Relaxed structures: CoNiIn

Biaxial strain was applied to CoNiIn in the (0001) plane. Positive strain is tensile. The atoms and the rest of the lattice relaxed, so that the only stress is the imposed one.

CoNiIn (P3m1), +1% biaxial strain in the (0001) plane, spin-polarized, relaxed in PBEsol (VASP):
{"group": "P3m1", "cell": {"a": 4.245, "c": 5.172}, "sites": [["Co", "1b", "1/3", "2/3", 0.499], ["Co", "1c", "2/3", "1/3", 0.8308], ["In", "1a", 0, 0, 0.6873], ["In", "1c", "2/3", "1/3", 0.3134], ["Ni", "1a", 0, 0, 0.1709], ["Ni", "1b", "1/3", "2/3", 0.9986]]}

CoNiIn (P3m1), +2% biaxial strain in the (0001) plane, spin-polarized, relaxed in PBEsol (VASP):
{"group": "P3m1", "cell": {"a": 4.287, "c": 5.144}, "sites": [["Co", "1b", "1/3", "2/3", 0.4989], ["Co", "1c", "2/3", "1/3", 0.8283], ["In", "1a", 0, 0, 0.688], ["In", "1c", "2/3", "1/3", 0.3126], ["Ni", "1a", 0, 0, 0.1732], ["Ni", "1b", "1/3", "2/3", 0.999]]}

CoNiIn (P3m1), +3% biaxial strain in the (0001) plane, spin-polarized, relaxed in PBEsol (VASP):
{"group": "P3m1", "cell": {"a": 4.329, "c": 5.119}, "sites": [["Co", "1b", "1/3", "2/3", 0.4989], ["Co", "1c", "2/3", "1/3", 0.8258], ["In", "1a", 0, 0, 0.6889], ["In", "1c", "2/3", "1/3", 0.3117], ["Ni", "1a", 0, 0, 0.1754], ["Ni", "1b", "1/3", "2/3", 0.9994]]}

CoNiIn (P3m1), +3% biaxial strain in the (0001) plane, other dimensions held, spin-polarized, relaxed in PBEsol (VASP):
{"group": "P3m1", "cell": {"a": 4.329, "c": 5.204}, "sites": [["Co", "1b", "1/3", "2/3", 0.4986], ["Co", "1c", "2/3", "1/3", 0.8292], ["In", "1a", 0, 0, 0.6883], ["In", "1c", "2/3", "1/3", 0.3126], ["Ni", "1a", 0, 0, 0.1729], ["Ni", "1b", "1/3", "2/3", 0.9984]]}
